Magnetic moments of NaLiCr3O7 (Pm)

The starting structure is that of Li2Ti3O7 (P21/m), with Ti replaced by Cr, and the Li on one of its sites replaced by Na.

VASP relaxed the atoms and the lattice in PBE+U, with PBE PAW potentials (Li_sv, O, Na_pv, Cr_pv), a 520 eV cutoff, Gaussian smearing of 0.05 eV, U = 3.7 eV on Cr d and 3×6×3 k-points along the computed cell's own vectors. r2SCAN was run once at that geometry, with no U, from the same starting spins. Its potential for Cr has the 3p shell in the core. The spins are collinear and spin–orbit coupling is left out, so no moment has an orbital part. An atom's moment is the part within a sphere round it, so the atoms' moments needn't add up to the cell's. In a test, such moments on V to Ni lay typically 0.2 to 0.4 μB from measured ordered moments. In a test, a search of spin orders like the one below ended with antiparallel spins for three in four known antiferromagnets, and with parallel ones for seven in eight ferromagnets.

Computing times, on virtual CPUs of a shared Intel Xeon server
Method | k-points | Work | Runs | Total CPU time
PBE+U (VASP) | 3×6×3 | 1 cell of 24 atoms, relaxed | 41 | 41 h
r2SCAN (VASP) | 3×6×3 | 1 cell of 24 atoms, fixed geometry | 1 | 1.9 h
A total includes any relaxation, mostly from another method's geometry, and further runs for band edges, spin states, other properties or references, whose cells and meshes can differ.

The atoms moved far, or the cell changed much in shape, as it relaxed. So its bonds may not be those of the starting structure. In a metal, r2SCAN tends to overstate moments. The PBE+U formation energy is against the pure elements, each relaxed by the same method but with no U on Cr. It includes the fitted corrections of Wang et al. (2021) that the Materials Project uses: −0.687 eV for each O and −1.999 eV for each Cr. In a test on known compounds, such values lay typically 0.05 eV per atom from measured enthalpies, and over 0.18 in one case of ten. It doesn't show whether the crystal is stable against other compounds.

Net spin moment of the 24-atom cell: PBE+U gives 12.00 μB, r2SCAN gives 12.00 μB
Formation energy: PBE+U gives −1.995 eV/atom
Volume: PBE+U gives 11.83 Å³ per atom

In PBE+U the state given has parallel spins, and no gap or one of under 0.1 eV. Its spins started with sizes of 4 μB on Cr. The crystal was first relaxed from a start with parallel spins, and two other patterns of signs were then tried at that geometry. The first state was taken further. The nearest other had antiparallel spins that cancel, and lay 29 meV per atom of Cr above it. An order that wasn't tried may lie lower. While the symmetry was kept, the lowest of these states had partly filled d levels and no gap. So it was relaxed again with no symmetry, which lets the d orbitals fill otherwise. That lowered it by 14 meV per atom, and gave the structure and values here. The orders weren't compared again. Any distortions of under 0.02 Å were then averaged out. The crystal started in the space group P21/m and ended in Pm. That change may belong to this one state at 0 K, and need not be seen in a sample.

The crystal is monoclinic (Pm). Its 24-atom cell in extended XYZ format, in Å:
24
Lattice="8.3398 0 -0.2303 0 3.8702 0 -1.6434 0 8.8396" pbc="T T T"
Li 5.271 2.899 0.639
Li 1.946 0.963 8.384
O 1.288 2.899 1.646
O 5.224 0.963 6.995
O 0.263 2.899 4.103
O 6.253 0.963 4.422
O 2.635 2.899 5.471
O 3.985 0.963 2.926
O 1.374 2.899 7.991
O 5.35 0.963 0.583
O -0.943 2.899 6.61
O 7.634 0.963 1.949
O 6.082 2.899 2.474
O 0.649 0.963 6.029
O 7.441 2.899 0.13
O -0.858 0.963 8.381
Na 2.816 2.899 3.16
Na 3.847 0.963 5.292
Cr -0.54 2.899 8.618
Cr 7.159 0.963 -0.104
Cr 1.047 2.899 6.121
Cr 5.696 0.963 2.717
Cr -0.319 2.899 2.537
Cr 7.017 0.963 6.147

Spin moments in μB, in the same order of atoms:
PBE+U: 0.00 0.00 −0.15 −0.24 −0.30 −0.26 −0.17 −0.13 −0.05 −0.03 −0.09 −0.09 −0.09 −0.16 −0.08 −0.07 0.00 0.00 2.84 2.32 2.08 2.02 1.87 2.74
r2SCAN: 0.00 0.00 −0.09 −0.21 −0.19 −0.22 −0.15 −0.04 −0.01 −0.01 −0.05 −0.06 −0.06 −0.06 −0.04 −0.03 0.00 0.00 2.69 2.31 1.96 1.82 1.68 2.57